Relaxed structures: MgHg4Te5

Films of MgHg4Te5 with (100) faces were cut to different thicknesses. Each has the bulk's composition, and bare surfaces. Indices refer to the conventional cell of the ordered crystal (I-4m2). On the cubic axes of the simpler crystal in which Mg and Hg aren't told apart, (100) is of the type {110}. The in-plane lattice was held at the bulk's, and all atoms relaxed.

MgHg4Te5 (I-4m2), relaxed in PBEsol (VASP):
{"group": "I-4m2", "cell": {"a": 4.62, "c": 32.215}, "sites": [["Hg", "4e", 0, 0, 0.0991], ["Hg", "4e", 0, 0, 0.3003], ["Mg", "2b", 0, 0, 0.5], ["Te", "2c", 0, 0.5, 0.25], ["Te", "4f", 0, 0.5, 0.0485], ["Te", "4f", 0, 0.5, 0.6494]]}

The (100) surface of MgHg4Te5 (I-4m2), 4.6 Å film, relaxed in PBEsol (VASP):
20
Lattice="4.6201 0 0 0 32.2149 0 0 0 15.31" pbc="T T F"
Te 0 1.249 5.987
Te 0 14.498 6.206
Te 0 20.433 6.298
Te 0 27.329 6.31
Te 0 7.771 6.432
Mg 2.31 0.301 7.15
Hg 2.31 13.335 7.239
Hg 2.31 26.099 7.26
Hg 2.31 6.563 7.406
Hg 2.31 19.334 7.42
Hg 0 3.227 7.89
Hg 0 22.671 7.904
Hg 0 9.992 8.05
Hg 0 29.442 8.071
Mg 0 16.408 8.16
Te 2.31 23.878 8.878
Te 2.31 4.326 9.012
Te 2.31 11.222 9
Te 2.31 30.605 9.104
Te 2.31 17.357 9.323

The (100) surface of MgHg4Te5 (I-4m2), 6.9 Å film, relaxed in PBEsol (VASP):
30
Lattice="4.6201 0 0 0 32.2149 0 0 0 17.6201" pbc="T T F"
Te 0 1.577 6.254
Te 0 7.98 6.318
Te 0 20.962 6.317
Te 0 27.466 6.319
Te 0 14.519 6.353
Mg 2.31 0.285 6.942
Hg 2.31 6.624 7.028
Hg 2.31 19.612 7.025
Hg 2.31 26.114 7.03
Hg 2.31 13.183 7.086
Hg 0 2.759 8.81
Te 2.31 4.49 8.81
Hg 0 9.275 8.81
Te 2.31 10.996 8.81
Mg 0 15.845 8.81
Te 2.31 17.473 8.81
Hg 0 22.257 8.81
Te 2.31 23.978 8.81
Hg 0 28.758 8.81
Te 2.31 30.477 8.81
Hg 2.31 13.183 10.534
Hg 2.31 6.624 10.592
Hg 2.31 19.612 10.595
Hg 2.31 26.114 10.59
Mg 2.31 0.285 10.678
Te 0 7.98 11.302
Te 0 14.519 11.267
Te 0 20.962 11.303
Te 0 27.466 11.301
Te 0 1.577 11.366

The (100) surface of MgHg4Te5 (I-4m2), 9.2 Å film, relaxed in PBEsol (VASP):
40
Lattice="4.6201 0 0 0 32.2149 0 0 0 19.9301" pbc="T T F"
Te 0 1.508 6.238
Te 0 7.956 6.233
Te 0 14.486 6.214
Te 0 20.831 6.257
Te 0 27.363 6.305
Hg 2.31 13.261 7.128
Mg 2.31 0.41 7.244
Hg 2.31 6.71 7.155
Hg 2.31 19.582 7.17
Hg 2.31 26.098 7.2
Hg 0 3.1 8.508
Hg 0 9.574 8.482
Hg 0 22.457 8.504
Mg 0 15.961 8.555
Hg 0 28.902 8.61
Te 2.31 11.151 8.923
Te 2.31 4.665 9.002
Te 2.31 17.5 8.983
Te 2.31 24.018 9.009
Te 2.31 30.509 9.009
Te 0 1.392 10.947
Te 0 7.911 10.921
Te 0 14.402 10.921
Te 0 20.772 10.928
Te 0 27.258 11.007
Hg 2.31 12.795 11.32
Hg 2.31 6.349 11.426
Hg 2.31 19.208 11.422
Hg 2.31 25.682 11.448
Mg 2.31 32.069 11.375
Hg 0 9.99 12.731
Mg 0 16.518 12.686
Hg 0 3.474 12.76
Hg 0 22.818 12.776
Hg 0 29.368 12.802
Te 2.31 11.255 13.625
Te 2.31 4.723 13.673
Te 2.31 17.615 13.692
Te 2.31 24.063 13.697
Te 2.31 30.593 13.716
